Relaxed structures: Pb2AgCuS2F2

In Pb2AgCuS2F2, every Ag atom was replaced by Li, Na, K or Au. Each began in the structure of Pb2AgCuS2F2, and the atoms and the lattice relaxed within its symmetry.

Pb2AgCuS2F2 (P-4m2), unstable to distortion according to a learned potential, relaxed in r2SCAN (VASP):
{"group": "P-4m2", "cell": {"a": 3.998, "c": 9.053}, "sites": [["Ag", "1a", 0, 0, 0], ["Cu", "1b", 0.5, 0.5, 0], ["F", "1c", 0.5, 0.5, 0.5], ["F", "1d", 0, 0, 0.5], ["Pb", "2g", 0, 0.5, 0.3302], ["S", "2g", 0, 0.5, 0.8231]]}

Pb2AgCuS2F2 (P-4m2), unstable to distortion according to a learned potential, relaxed in LAK (VASP):
{"group": "P-4m2", "cell": {"a": 4.052, "c": 9.236}, "sites": [["Ag", "1a", 0, 0, 0], ["Cu", "1b", 0.5, 0.5, 0], ["F", "1c", 0.5, 0.5, 0.5], ["F", "1d", 0, 0, 0.5], ["Pb", "2g", 0, 0.5, 0.3362], ["S", "2g", 0, 0.5, 0.8205]]}

Pb2LiCuS2F2 (P-4m2), relaxed in PBEsol (VASP):
{"group": "P-4m2", "cell": {"a": 3.939, "c": 8.633}, "sites": [["Cu", "1b", 0.5, 0.5, 0], ["F", "1c", 0.5, 0.5, 0.5], ["F", "1d", 0, 0, 0.5], ["Li", "1a", 0, 0, 0], ["Pb", "2g", 0, 0.5, 0.321], ["S", "2g", 0, 0.5, 0.8437]]}

Pb2NaCuS2F2 (P-4m2), unstable to distortion according to a learned potential, relaxed in PBEsol (VASP):
{"group": "P-4m2", "cell": {"a": 4.042, "c": 8.738}, "sites": [["Cu", "1b", 0.5, 0.5, 0], ["F", "1c", 0.5, 0.5, 0.5], ["F", "1d", 0, 0, 0.5], ["Na", "1a", 0, 0, 0], ["Pb", "2g", 0, 0.5, 0.3284], ["S", "2g", 0, 0.5, 0.8267]]}

Pb2KCuS2F2 (P-4m2), unstable to distortion according to a learned potential, relaxed in PBEsol (VASP):
{"group": "P-4m2", "cell": {"a": 4.149, "c": 9.054}, "sites": [["Cu", "1b", 0.5, 0.5, 0], ["F", "1c", 0.5, 0.5, 0.5], ["F", "1d", 0, 0, 0.5], ["K", "1a", 0, 0, 0], ["Pb", "2g", 0, 0.5, 0.3401], ["S", "2g", 0, 0.5, 0.8032]]}

Pb2AuCuS2F2 (P-4m2), unstable to distortion according to a learned potential, relaxed in PBEsol (VASP):
{"group": "P-4m2", "cell": {"a": 3.942, "c": 8.977}, "sites": [["Au", "1a", 0, 0, 0], ["Cu", "1b", 0.5, 0.5, 0], ["F", "1c", 0.5, 0.5, 0.5], ["F", "1d", 0, 0, 0.5], ["Pb", "2g", 0, 0.5, 0.3268], ["S", "2g", 0, 0.5, 0.8203]]}

Pb2AuCuS2F2 (P-4m2), unstable to distortion according to a learned potential, relaxed in LAK (VASP):
{"group": "P-4m2", "cell": {"a": 4.028, "c": 9.32}, "sites": [["Au", "1a", 0, 0, 0], ["Cu", "1b", 0.5, 0.5, 0], ["F", "1c", 0.5, 0.5, 0.5], ["F", "1d", 0, 0, 0.5], ["Pb", "2g", 0, 0.5, 0.3362], ["S", "2g", 0, 0.5, 0.8172]]}

Pb2KCuS2F2 (P-4m2), held on the lattice of Pb2AgCuS2F2, relaxed in r2SCAN (VASP):
{"group": "P-4m2", "cell": {"a": 3.998, "c": 9.051}, "sites": [["Cu", "1b", 0.5, 0.5, 0], ["F", "1c", 0.5, 0.5, 0.5], ["F", "1d", 0, 0, 0.5], ["K", "1a", 0, 0, 0], ["Pb", "2g", 0, 0.5, 0.3372], ["S", "2g", 0, 0.5, 0.7996]]}

Pb2KCuS2F2 (P-4m2), held on the lattice of Pb2AgCuS2F2, relaxed in PBEsol (VASP):
{"group": "P-4m2", "cell": {"a": 3.962, "c": 8.903}, "sites": [["Cu", "1b", 0.5, 0.5, 0], ["F", "1c", 0.5, 0.5, 0.5], ["F", "1d", 0, 0, 0.5], ["K", "1a", 0, 0, 0], ["Pb", "2g", 0, 0.5, 0.3339], ["S", "2g", 0, 0.5, 0.8]]}
